Relaxed structures: LiAgAl2Sn2Se8

A uniaxial stress strained LiAgAl2Sn2Se8 along [001]. Positive strain is tensile. Indices refer to the conventional cell of the ordered crystal (Imm2). The atoms and the rest of the lattice relaxed, so that the only stress is the imposed one.

LiAgAl2Sn2Se8 (Imm2), relaxed in r2SCAN+rVV10 (VASP):
{"group": "Imm2", "cell": {"a": 7.612, "b": 7.88, "c": 10.896}, "sites": [["Ag", "2a", 0, 0, 0.3564], ["Al", "4c", 0.2462, 0, 0.7516], ["Li", "2b", 0, 0.5, 0.6383], ["Se", "4c", 0.2433, 0.5, 0.0138], ["Se", "4c", 0.2458, 0, 0.9889], ["Se", "4d", 0, 0.2237, 0.7534], ["Se", "4d", 0, 0.2826, 0.2452], ["Sn", "4d", 0, 0.2498, 0.9998]]}

LiAgAl2Sn2Se8 (Imm2), +0.5% uniaxial strain along [001], relaxed in r2SCAN (VASP):
{"group": "Imm2", "cell": {"a": 7.632, "b": 7.897, "c": 10.999}, "sites": [["Ag", "2b", 0, 0.5, 0.3572], ["Al", "4c", 0.2463, 0.5, 0.7515], ["Li", "2a", 0, 0, 0.638], ["Se", "4c", 0.2434, 0, 0.0146], ["Se", "4c", 0.2458, 0.5, 0.9877], ["Se", "4d", 0, 0.2176, 0.2443], ["Se", "4d", 0, 0.2767, 0.7544], ["Sn", "4d", 0, 0.2502, 0.9998]]}

LiAgAl2Sn2Se8 (Imm2), +0.5% uniaxial strain along [001], relaxed in PBEsol (VASP):
{"group": "Imm2", "cell": {"a": 7.589, "b": 7.854, "c": 10.94}, "sites": [["Ag", "2b", 0, 0.5, 0.3588], ["Al", "4c", 0.246, 0.5, 0.7516], ["Li", "2a", 0, 0, 0.6386], ["Se", "4c", 0.2449, 0, 0.0145], ["Se", "4c", 0.2479, 0.5, 0.9872], ["Se", "4d", 0, 0.2188, 0.2455], ["Se", "4d", 0, 0.2764, 0.753], ["Sn", "4d", 0, 0.2507, 0.9995]]}

LiAgAl2Sn2Se8 (Imm2), +0.5% uniaxial strain along [001], relaxed in r2SCAN+rVV10 (VASP):
{"group": "Imm2", "cell": {"a": 7.598, "b": 7.863, "c": 10.951}, "sites": [["Ag", "2b", 0, 0.5, 0.3567], ["Al", "4c", 0.2462, 0.5, 0.7515], ["Li", "2a", 0, 0, 0.6383], ["Se", "4c", 0.244, 0, 0.0143], ["Se", "4c", 0.2465, 0.5, 0.9883], ["Se", "4d", 0, 0.2178, 0.2445], ["Se", "4d", 0, 0.2758, 0.7541], ["Sn", "4d", 0, 0.2502, 0.9998]]}

LiAgAl2Sn2Se8 (Imm2), +1% uniaxial strain along [001], relaxed in r2SCAN (VASP):
{"group": "Imm2", "cell": {"a": 7.618, "b": 7.881, "c": 11.053}, "sites": [["Ag", "2b", 0, 0.5, 0.3575], ["Al", "4c", 0.2464, 0.5, 0.7515], ["Li", "2a", 0, 0, 0.6381], ["Se", "4c", 0.2439, 0, 0.0151], ["Se", "4c", 0.2464, 0.5, 0.9872], ["Se", "4d", 0, 0.2181, 0.2436], ["Se", "4d", 0, 0.2763, 0.7551], ["Sn", "4d", 0, 0.2503, 0.9998]]}

LiAgAl2Sn2Se8 (Imm2), +1% uniaxial strain along [001], relaxed in PBEsol (VASP):
{"group": "Imm2", "cell": {"a": 7.575, "b": 7.838, "c": 10.995}, "sites": [["Ag", "2b", 0, 0.5, 0.359], ["Al", "4c", 0.246, 0.5, 0.7516], ["Li", "2a", 0, 0, 0.6384], ["Se", "4c", 0.2456, 0, 0.015], ["Se", "4c", 0.2485, 0.5, 0.9866], ["Se", "4d", 0, 0.2193, 0.2448], ["Se", "4d", 0, 0.2758, 0.7538], ["Sn", "4d", 0, 0.2506, 0.9995]]}

LiAgAl2Sn2Se8 (Imm2), +1% uniaxial strain along [001], relaxed in r2SCAN+rVV10 (VASP):
{"group": "Imm2", "cell": {"a": 7.585, "b": 7.847, "c": 11.005}, "sites": [["Ag", "2b", 0, 0.5, 0.357], ["Al", "4c", 0.2462, 0.5, 0.7515], ["Li", "2a", 0, 0, 0.6382], ["Se", "4c", 0.2446, 0, 0.0148], ["Se", "4c", 0.2471, 0.5, 0.9877], ["Se", "4d", 0, 0.2183, 0.2438], ["Se", "4d", 0, 0.2753, 0.7548], ["Sn", "4d", 0, 0.2502, 0.9998]]}

LiAgAl2Sn2Se8 (Imm2), +1.5% uniaxial strain along [001], relaxed in r2SCAN (VASP):
{"group": "Imm2", "cell": {"a": 7.603, "b": 7.867, "c": 11.108}, "sites": [["Ag", "2b", 0, 0.5, 0.3576], ["Al", "4c", 0.2465, 0.5, 0.7515], ["Li", "2a", 0, 0, 0.6384], ["Se", "4c", 0.2446, 0, 0.0155], ["Se", "4c", 0.2471, 0.5, 0.9867], ["Se", "4d", 0, 0.2185, 0.2429], ["Se", "4d", 0, 0.2759, 0.7557], ["Sn", "4d", 0, 0.2503, 0.9997]]}

LiAgAl2Sn2Se8 (Imm2), +1.5% uniaxial strain along [001], relaxed in PBEsol (VASP):
{"group": "Imm2", "cell": {"a": 7.561, "b": 7.822, "c": 11.049}, "sites": [["Ag", "2b", 0, 0.5, 0.3592], ["Al", "4c", 0.246, 0.5, 0.7516], ["Li", "2a", 0, 0, 0.6382], ["Se", "4c", 0.2463, 0, 0.0155], ["Se", "4c", 0.2492, 0.5, 0.986], ["Se", "4d", 0, 0.2198, 0.2441], ["Se", "4d", 0, 0.2753, 0.7545], ["Sn", "4d", 0, 0.2506, 0.9995]]}

LiAgAl2Sn2Se8 (Imm2), +1.5% uniaxial strain along [001], relaxed in r2SCAN+rVV10 (VASP):
{"group": "Imm2", "cell": {"a": 7.571, "b": 7.831, "c": 11.06}, "sites": [["Ag", "2b", 0, 0.5, 0.3572], ["Al", "4c", 0.2462, 0.5, 0.7515], ["Li", "2a", 0, 0, 0.6381], ["Se", "4c", 0.2453, 0, 0.0153], ["Se", "4c", 0.2477, 0.5, 0.9871], ["Se", "4d", 0, 0.2187, 0.2431], ["Se", "4d", 0, 0.2748, 0.7555], ["Sn", "4d", 0, 0.2502, 0.9998]]}

LiAgAl2Sn2Se8 (Imm2), +1.5% uniaxial strain along [001], other dimensions held, relaxed in r2SCAN (VASP):
{"group": "Imm2", "cell": {"a": 7.647, "b": 7.912, "c": 11.108}, "sites": [["Ag", "2b", 0, 0.5, 0.3578], ["Al", "4c", 0.2464, 0.5, 0.7515], ["Li", "2a", 0, 0, 0.6377], ["Se", "4c", 0.2436, 0, 0.0153], ["Se", "4c", 0.2456, 0.5, 0.9868], ["Se", "4d", 0, 0.218, 0.2433], ["Se", "4d", 0, 0.2768, 0.7556], ["Sn", "4d", 0, 0.2502, 0.9998]]}

LiAgAl2Sn2Se8 (Imm2), +1.5% uniaxial strain along [001], other dimensions held, relaxed in PBEsol (VASP):
{"group": "Imm2", "cell": {"a": 7.603, "b": 7.871, "c": 11.049}, "sites": [["Ag", "2b", 0, 0.5, 0.3595], ["Al", "4c", 0.2461, 0.5, 0.7516], ["Li", "2a", 0, 0, 0.6382], ["Se", "4c", 0.2451, 0, 0.0152], ["Se", "4c", 0.2477, 0.5, 0.9862], ["Se", "4d", 0, 0.2193, 0.2445], ["Se", "4d", 0, 0.2765, 0.7542], ["Sn", "4d", 0, 0.2506, 0.9995]]}

LiAgAl2Sn2Se8 (Imm2), +1.5% uniaxial strain along [001], other dimensions held, relaxed in r2SCAN+rVV10 (VASP):
{"group": "Imm2", "cell": {"a": 7.612, "b": 7.88, "c": 11.06}, "sites": [["Ag", "2b", 0, 0.5, 0.3573], ["Al", "4c", 0.2463, 0.5, 0.7515], ["Li", "2a", 0, 0, 0.6381], ["Se", "4c", 0.2441, 0, 0.0149], ["Se", "4c", 0.2464, 0.5, 0.9873], ["Se", "4d", 0, 0.2183, 0.2435], ["Se", "4d", 0, 0.2759, 0.7553], ["Sn", "4d", 0, 0.2502, 0.9998]]}
